Relaxed structures: HfZr2Cr2N5

One point defect at a time was put into HfZr2Cr2N5: N vacancy (next to 2 Cr, 1 Hf and 3 Zr); Zr vacancy. The perfect cell has 30 atoms. Its lattice was held, and the atoms relaxed.

HfZr2Cr2N5 (C2/m), spin-polarized, relaxed in r2SCAN:
{"group": "C2/m", "cell": {"a": 9.875, "b": 4.496, "c": 6.967, "beta": 134.75}, "sites": [["Cr", "4i", 0.1958, 0, 0.2994], ["Hf", "2c", 0, 0, 0.5], ["N", "2d", 0, 0.5, 0.5], ["N", "4i", 0.0968, 0, 0.9055], ["N", "4i", 0.2065, 0.5, 0.3136], ["Zr", "4i", 0.0918, 0.5, 0.8896]]}

A neutral N vacancy (next to 2 Cr, 1 Hf and 3 Zr) in HfZr2Cr2N5 (C2/m), 30-atom cell, spin-polarized, relaxed in PBEsol:
29
Lattice="-4.8396 0 -4.8568 4.897 0 -4.9145 4.8683 -6.6739 -0.0288" pbc="T T T"
Zr 1.461 -2.23 -9.266
Cr -0.343 0 -8.263
N 4.439 -4.464 -8.249
Hf 2.471 -4.455 -7.35
N 2.476 -2.223 -7.349
N -2.359 0 -7.342
N 0.502 -4.479 -6.437
Cr 5.363 -4.446 -6.397
Cr 0.495 -2.228 -6.368
N 0.51 0 -6.414
N 3.516 -4.433 -5.385
Zr 3.47 -2.26 -5.419
N -1.352 -2.241 -5.356
Zr -1.4 0 -5.392
N 6.274 -4.455 -4.458
Zr 1.433 -4.444 -4.38
N 1.405 -2.219 -4.429
N -3.475 0 -4.384
Zr 1.4 0 -4.351
Cr 4.432 -4.462 -3.452
Cr -0.436 -2.212 -3.423
N 4.411 -2.21 -3.363
N -0.46 0 -3.293
N 2.447 -4.451 -2.463
Hf 2.443 -2.219 -2.464
Hf -2.448 0 -2.464
N 0.474 -2.195 -1.551
Cr 0.57 0 -1.452
Zr 3.442 -4.414 -0.533

A neutral N vacancy (next to 2 Cr, 1 Hf and 3 Zr) in HfZr2Cr2N5 (C2/m), 30-atom cell, spin-polarized, relaxed in r2SCAN:
29
Lattice="-4.9213 0 -4.9312 4.9537 0 -4.9639 4.9375 -6.7438 -0.0164" pbc="T T T"
Zr 1.472 -2.245 -9.356
N 4.475 -4.541 -8.355
Cr -0.432 0 -8.371
Hf 2.494 -4.489 -7.433
N 2.487 -2.253 -7.435
N -2.395 0 -7.439
Hf 2.463 0 -7.44
N 0.507 -4.539 -6.502
N 0.522 0 -6.47
Cr 5.419 -4.496 -6.449
Cr 0.482 -2.247 -6.433
Zr 3.504 -2.262 -5.492
Zr -1.423 0 -5.473
N 3.529 -4.485 -5.442
N -1.408 -2.258 -5.425
N 6.367 -4.5 -4.49
N 1.43 -2.244 -4.474
N -3.507 0 -4.463
Zr 1.456 -4.499 -4.408
Zr 1.442 0 -4.408
Cr 4.485 -4.51 -3.483
Cr -0.452 -2.233 -3.466
N 4.459 -2.203 -3.407
N -0.488 0 -3.387
N 2.47 -4.491 -2.488
Hf 2.478 -2.255 -2.486
N 0.491 -2.204 -1.554
Cr 0.514 0 -1.522
Zr 3.488 -4.482 -0.544

A neutral Zr vacancy in HfZr2Cr2N5 (C2/m), 30-atom cell, spin-polarized, relaxed in PBEsol:
29
Lattice="-4.8396 0 -4.8568 4.897 0 -4.9145 4.8683 -6.6739 -0.0288" pbc="T T T"
Zr 1.463 -2.165 -9.28
Cr -0.483 0 -8.382
N 4.428 -4.467 -8.257
Hf 2.435 -4.576 -7.394
N 2.452 -2.237 -7.343
N -2.331 0 -7.207
Hf 2.439 0 -7.239
N 0.464 0 -6.552
N 0.489 -4.458 -6.433
Cr 5.39 -4.46 -6.374
Cr 0.521 -2.214 -6.345
N 3.516 -4.456 -5.39
N -1.352 -2.218 -5.361
Zr 3.404 -2.196 -5.389
N 3.586 0 -5.434
Zr -1.167 0 -5.274
N 6.263 -4.408 -4.455
Zr 1.434 -4.508 -4.394
N 1.394 -2.266 -4.426
N -3.401 0 -4.368
Cr 4.471 -4.491 -3.456
Cr -0.397 -2.183 -3.427
N 4.4 -2.207 -3.371
N -0.452 0 -3.263
N 2.423 -4.437 -2.457
Hf 2.406 -2.098 -2.508
N 0.46 -2.216 -1.547
Cr 0.499 0 -1.528
Zr 3.375 -4.478 -0.503

A neutral Zr vacancy in HfZr2Cr2N5 (C2/m), 30-atom cell, spin-polarized, relaxed in r2SCAN:
29
Lattice="-4.9213 0 -4.9312 4.9537 0 -4.9639 4.9375 -6.7438 -0.0164" pbc="T T T"
Zr 1.467 -2.19 -9.383
Cr -0.504 0 -8.477
N 4.459 -4.521 -8.369
Hf 2.45 -4.634 -7.488
N 2.47 -2.257 -7.426
N -2.38 0 -7.295
Hf 2.449 0 -7.325
N 0.456 0 -6.625
N 0.498 -4.54 -6.504
Cr 5.444 -4.506 -6.438
Cr 0.507 -2.237 -6.421
N 3.538 -4.506 -5.451
Zr 3.449 -2.208 -5.462
N 3.611 0 -5.51
N -1.4 -2.238 -5.434
Zr -1.187 0 -5.347
N 6.382 -4.413 -4.482
N 1.445 -2.331 -4.465
Zr 1.451 -4.554 -4.436
N -3.463 0 -4.428
Cr 4.502 -4.516 -3.477
Cr -0.436 -2.228 -3.461
N 4.443 -2.223 -3.421
N -0.516 0 -3.331
N 2.454 -4.486 -2.478
Hf 2.434 -2.109 -2.541
N 0.481 -2.204 -1.556
Cr 0.491 0 -1.552
Zr 3.433 -4.536 -0.515
